Relaxed structures: Ba3SSe2

Biaxial strain was applied to Ba3SSe2 in the (11-20) plane. Positive strain is tensile. Indices refer to the conventional cell of the ordered crystal (P-3m1). On the cubic axes of the simpler crystal in which S and Se aren't told apart, (11-20) is of the type {110}. The atoms and the rest of the lattice relaxed, so that the only stress is the imposed one.

Ba3SSe2 (P-3m1), relaxed in HSE06 (VASP):
{"group": "P-3m1", "cell": {"a": 4.633, "c": 11.358}, "sites": [["Ba", "1a", 0, 0, 0], ["Ba", "2d", "1/3", "2/3", 0.3405], ["S", "1b", 0, 0, 0.5], ["Se", "2d", "1/3", "2/3", 0.8298]]}

Ba3SSe2 (P-3m1), relaxed in LDA (GPAW):
{"group": "P-3m1", "cell": {"a": 4.543, "c": 11.136}, "sites": [["Ba", "1a", 0, 0, 0], ["Ba", "2d", "1/3", "2/3", 0.3406], ["S", "1b", 0, 0, 0.5], ["Se", "2d", "1/3", "2/3", 0.8298]]}

Ba3SSe2 (P-3m1), -1% biaxial strain in the (11-20) plane, relaxed in HSE06 (VASP):
{"group": "C2/m", "cell": {"a": 7.944, "b": 4.667, "c": 11.244, "beta": 90.0}, "sites": [["Ba", "2a", 0, 0, 0], ["Ba", "4i", 0.1672, 0.5, 0.6594], ["S", "2c", 0, 0, 0.5], ["Se", "4i", 0.1664, 0.5, 0.1702]]}

Ba3SSe2 (P-3m1), -1% biaxial strain in the (11-20) plane, relaxed in PBEsol (Quantum ESPRESSO):
{"group": "C2/m", "cell": {"a": 7.862, "b": 4.62, "c": 11.128, "beta": 90.0}, "sites": [["Ba", "2a", 0, 0, 0], ["Ba", "4i", 0.1671, 0.5, 0.6592], ["S", "2c", 0, 0, 0.5], ["Se", "4i", 0.1665, 0.5, 0.1703]]}

Ba3SSe2 (P-3m1), -1% biaxial strain in the (11-20) plane, relaxed in r2SCAN (VASP):
{"group": "C2/m", "cell": {"a": 7.964, "b": 4.679, "c": 11.27, "beta": 90.0}, "sites": [["Ba", "2a", 0, 0, 0], ["Ba", "4i", 0.1671, 0.5, 0.6594], ["S", "2c", 0, 0, 0.5], ["Se", "4i", 0.1665, 0.5, 0.1703]]}

Ba3SSe2 (P-3m1), -1% biaxial strain in the (11-20) plane, relaxed in LDA (GPAW):
{"group": "C2/m", "cell": {"a": 7.79, "b": 4.579, "c": 11.024, "beta": 90.0}, "sites": [["Ba", "2a", 0, 0, 0], ["Ba", "4i", 0.1671, 0.5, 0.6593], ["S", "2c", 0, 0, 0.5], ["Se", "4i", 0.1665, 0.5, 0.1703]]}

Ba3SSe2 (P-3m1), +1% biaxial strain in the (11-20) plane, relaxed in HSE06 (VASP):
{"group": "C2/m", "cell": {"a": 8.104, "b": 4.6, "c": 11.471, "beta": 90.0}, "sites": [["Ba", "2a", 0, 0, 0], ["Ba", "4i", 0.1661, 0.5, 0.6596], ["S", "2c", 0, 0, 0.5], ["Se", "4i", 0.1669, 0.5, 0.1701]]}

Ba3SSe2 (P-3m1), +1% biaxial strain in the (11-20) plane, relaxed in PBEsol (Quantum ESPRESSO):
{"group": "C2/m", "cell": {"a": 8.021, "b": 4.552, "c": 11.353, "beta": 90.0}, "sites": [["Ba", "2a", 0, 0, 0], ["Ba", "4i", 0.1662, 0.5, 0.6595], ["S", "2c", 0, 0, 0.5], ["Se", "4i", 0.1669, 0.5, 0.1702]]}

Ba3SSe2 (P-3m1), +1% biaxial strain in the (11-20) plane, relaxed in r2SCAN (VASP):
{"group": "C2/m", "cell": {"a": 8.125, "b": 4.611, "c": 11.497, "beta": 90.0}, "sites": [["Ba", "2a", 0, 0, 0], ["Ba", "4i", 0.1661, 0.5, 0.6597], ["S", "2c", 0, 0, 0.5], ["Se", "4i", 0.1669, 0.5, 0.1701]]}

Ba3SSe2 (P-3m1), +1% biaxial strain in the (11-20) plane, relaxed in LDA (GPAW):
{"group": "C2/m", "cell": {"a": 7.948, "b": 4.509, "c": 11.247, "beta": 90.0}, "sites": [["Ba", "2a", 0, 0, 0], ["Ba", "4i", 0.1662, 0.5, 0.6595], ["S", "2c", 0, 0, 0.5], ["Se", "4i", 0.1669, 0.5, 0.1702]]}

Ba3SSe2 (P-3m1), +2% biaxial strain in the (11-20) plane, relaxed in HSE06 (VASP):
{"group": "C2/m", "cell": {"a": 8.185, "b": 4.569, "c": 11.585, "beta": 90.0}, "sites": [["Ba", "2a", 0, 0, 0], ["Ba", "4i", 0.1654, 0.5, 0.6598], ["S", "2c", 0, 0, 0.5], ["Se", "4i", 0.1672, 0.5, 0.1701]]}

Ba3SSe2 (P-3m1), +2% biaxial strain in the (11-20) plane, relaxed in PBEsol (Quantum ESPRESSO):
{"group": "C2/m", "cell": {"a": 8.101, "b": 4.519, "c": 11.465, "beta": 90.0}, "sites": [["Ba", "2a", 0, 0, 0], ["Ba", "4i", 0.1655, 0.5, 0.6596], ["S", "2c", 0, 0, 0.5], ["Se", "4i", 0.1671, 0.5, 0.1701]]}

Ba3SSe2 (P-3m1), +2% biaxial strain in the (11-20) plane, relaxed in r2SCAN (VASP):
{"group": "C2/m", "cell": {"a": 8.206, "b": 4.579, "c": 11.611, "beta": 90.0}, "sites": [["Ba", "2a", 0, 0, 0], ["Ba", "4i", 0.1655, 0.5, 0.6598], ["S", "2c", 0, 0, 0.5], ["Se", "4i", 0.1671, 0.5, 0.1701]]}

Ba3SSe2 (P-3m1), +2% biaxial strain in the (11-20) plane, relaxed in LDA (GPAW):
{"group": "C2/m", "cell": {"a": 8.026, "b": 4.476, "c": 11.358, "beta": 90.0}, "sites": [["Ba", "2a", 0, 0, 0], ["Ba", "4i", 0.1657, 0.5, 0.6596], ["S", "2c", 0, 0, 0.5], ["Se", "4i", 0.1671, 0.5, 0.1701]]}

Ba3SSe2 (P-3m1), +2% biaxial strain in the (11-20) plane, other dimensions held, relaxed in HSE06 (VASP):
{"group": "C2/m", "cell": {"a": 8.185, "b": 4.633, "c": 11.585, "beta": 90.0}, "sites": [["Ba", "2a", 0, 0, 0], ["Ba", "4i", 0.1659, 0.5, 0.6598], ["S", "2c", 0, 0, 0.5], ["Se", "4i", 0.167, 0.5, 0.1701]]}

Ba3SSe2 (P-3m1), +2% biaxial strain in the (11-20) plane, other dimensions held, relaxed in PBEsol (Quantum ESPRESSO):
{"group": "C2/m", "cell": {"a": 8.101, "b": 4.585, "c": 11.465, "beta": 90.0}, "sites": [["Ba", "2a", 0, 0, 0], ["Ba", "4i", 0.166, 0.5, 0.6596], ["S", "2c", 0, 0, 0.5], ["Se", "4i", 0.1669, 0.5, 0.1701]]}

Ba3SSe2 (P-3m1), +2% biaxial strain in the (11-20) plane, other dimensions held, relaxed in r2SCAN (VASP):
{"group": "C2/m", "cell": {"a": 8.206, "b": 4.645, "c": 11.611, "beta": 90.0}, "sites": [["Ba", "2a", 0, 0, 0], ["Ba", "4i", 0.1659, 0.5, 0.6598], ["S", "2c", 0, 0, 0.5], ["Se", "4i", 0.167, 0.5, 0.1701]]}

Ba3SSe2 (P-3m1), +2% biaxial strain in the (11-20) plane, other dimensions held, relaxed in LDA (GPAW):
{"group": "C2/m", "cell": {"a": 8.026, "b": 4.543, "c": 11.358, "beta": 90.0}, "sites": [["Ba", "2a", 0, 0, 0], ["Ba", "4i", 0.1661, 0.5, 0.6596], ["S", "2c", 0, 0, 0.5], ["Se", "4i", 0.1669, 0.5, 0.1701]]}
